La2NiPd3As4 (C222)

This crystal was modelled from LaNi2As2 (I4/mmm) by replacing 75% of the Ni by Pd in an ordered pattern.

Method
We optimised the atoms and lattice with plane-wave r2SCAN in our DFT code, keeping the symmetry. For comparison we relaxed it with the hybrid HISS+SOC (our DFT code), PBEsol (our DFT code) and the machine-learned potential PET-OMat-S.

Computing times, on virtual CPUs of a shared AMD EPYC server
Method | k-points | One run
r2SCAN (our DFT code) | 7×7×6 | 2.7 min on 1 CPU
PBEsol (our DFT code) | 7×7×6 | 1.9 min on 1 CPU
MS-PBEl (VASP) | 7×7×6 | not given
HISS+SOC (our DFT code) | 7×7×6 | 12 min on 16 CPUs
PET-OMat-S | n/a | under 1 s on 1 CPU
PBEsol+DMFT (w2dynamics) | 6×6×6 | not given
One run is the wall time to compute the 10-atom cell from scratch, at fixed geometry with those k-points, plus any analysis of its bands, orbitals and charges, which differs between methods. DMFT's k-points and times are for primitive cells, which can have fewer atoms, and one run covers its bands and all the iterations of its loop.

The properties listed below are for a state with no moment on Ni. HISS+SOC tends to make a metal's bands too wide and its moments too large, so a GGA is often nearer to measurement. HISS is a doubly range-separated hybrid on PBE, with exact exchange only at middle range. The density of states is a broadened average over interpolated bands, and can be 20% or more from the value at the Fermi level itself.

Structure
The crystal is orthorhombic, C222 (No. 21), with a = 6.078 Å, b = 10.283 Å, c = 6.083 Å. Its sites are Pd 2d (0, 0, 1/2), 2b (0, 1/2, 0), 2c (0, 1/2, 1/2); Ni 2a (0, 0, 0); As 8l (0.239, 0.1257, 0.237); La 4k (1/4, 1/4, 0.748).

Properties
Formation energy (eV/atom): r2SCAN gives −0.960, PBEsol gives −0.912, PET-OMat-S gives −0.876
Volume per atom (Å³): r2SCAN gives 19.01, HISS+SOC gives 18.62, PBEsol gives 18.45, PET-OMat-S gives 19.31
Bulk modulus (GPa): PBEsol gives 118
Density of states within 0.4 eV of E_F (states/eV per atom): r2SCAN gives 0.37, HISS+SOC gives 0.24, PBEsol gives 0.40

It has no band gap in r2SCAN. It has none in HISS+SOC either. Dynamical mean-field theory (PBEsol+DMFT in w2dynamics; U = 8.5 eV and J = 0.93 eV on Ni d; U = 5.1 eV and J = 0.7 eV on Pd d; a static U of 2 eV on As p; no 4f states) describes the paramagnet at 600 K. Such results depend on U and J, and some true Mott insulators stay metals. The paramagnet is a Fermi liquid. It has a mass enhancement of 1.1 and no large unscreened d moment.

Stability
At 0 K, r2SCAN finds a vibration that is very soft or unstable. Its r2SCAN energy of mixing from LaNi2As2 and LaPd2As2 in the I4/mmm structure is +16 meV/atom.